Relaxed structures: Cs6OBr4

Biaxial strain was applied to Cs6OBr4 in the (0001) plane. Positive strain is tensile. The atoms and the rest of the lattice relaxed, so that the only stress is the imposed one.

Cs6OBr4 (R-3c), relaxed in PBE (Quantum ESPRESSO):
{"group": "R-3c", "cell": {"a": 14.006, "c": 17.617}, "sites": [["Br", "6a", 0, 0, 0.25], ["Br", "18e", 0, 0.3799, 0.25], ["Cs", "36f", 0.0301, 0.1818, 0.4043], ["O", "6b", 0, 0, 0]]}

Cs6OBr4 (R-3c), -1.6% biaxial strain in the (0001) plane, relaxed in PBE (Quantum ESPRESSO):
{"group": "R-3c", "cell": {"a": 13.782, "c": 17.761}, "sites": [["Br", "6a", 0, 0, 0.25], ["Br", "18e", 0, 0.3782, 0.25], ["Cs", "36f", 0.0297, 0.1832, 0.4044], ["O", "6b", 0, 0, 0]]}

Cs6OBr4 (R-3c), -0.8% biaxial strain in the (0001) plane, relaxed in PBE (Quantum ESPRESSO):
{"group": "R-3c", "cell": {"a": 13.894, "c": 17.689}, "sites": [["Br", "6a", 0, 0, 0.25], ["Br", "18e", 0, 0.3791, 0.25], ["Cs", "36f", 0.0299, 0.1825, 0.4044], ["O", "6b", 0, 0, 0]]}

Cs6OBr4 (R-3c), +0.8% biaxial strain in the (0001) plane, relaxed in PBE (Quantum ESPRESSO):
{"group": "R-3c", "cell": {"a": 14.118, "c": 17.546}, "sites": [["Br", "6a", 0, 0, 0.25], ["Br", "18e", 0, 0.3807, 0.25], ["Cs", "36f", 0.0302, 0.1812, 0.4042], ["O", "6b", 0, 0, 0]]}

Cs6OBr4 (R-3c), +1.6% biaxial strain in the (0001) plane, relaxed in PBE (Quantum ESPRESSO):
{"group": "R-3c", "cell": {"a": 14.23, "c": 17.477}, "sites": [["Br", "6a", 0, 0, 0.25], ["Br", "18e", 0, 0.3815, 0.25], ["Cs", "36f", 0.0303, 0.1805, 0.4042], ["O", "6b", 0, 0, 0]]}

Cs6OBr4 (R-3c), +1.6% biaxial strain in the (0001) plane, other dimensions held, relaxed in PBE (Quantum ESPRESSO):
{"group": "R-3c", "cell": {"a": 14.23, "c": 17.617}, "sites": [["Br", "6a", 0, 0, 0.25], ["Br", "18e", 0, 0.3822, 0.25], ["Cs", "36f", 0.0304, 0.1803, 0.4045], ["O", "6b", 0, 0, 0]]}
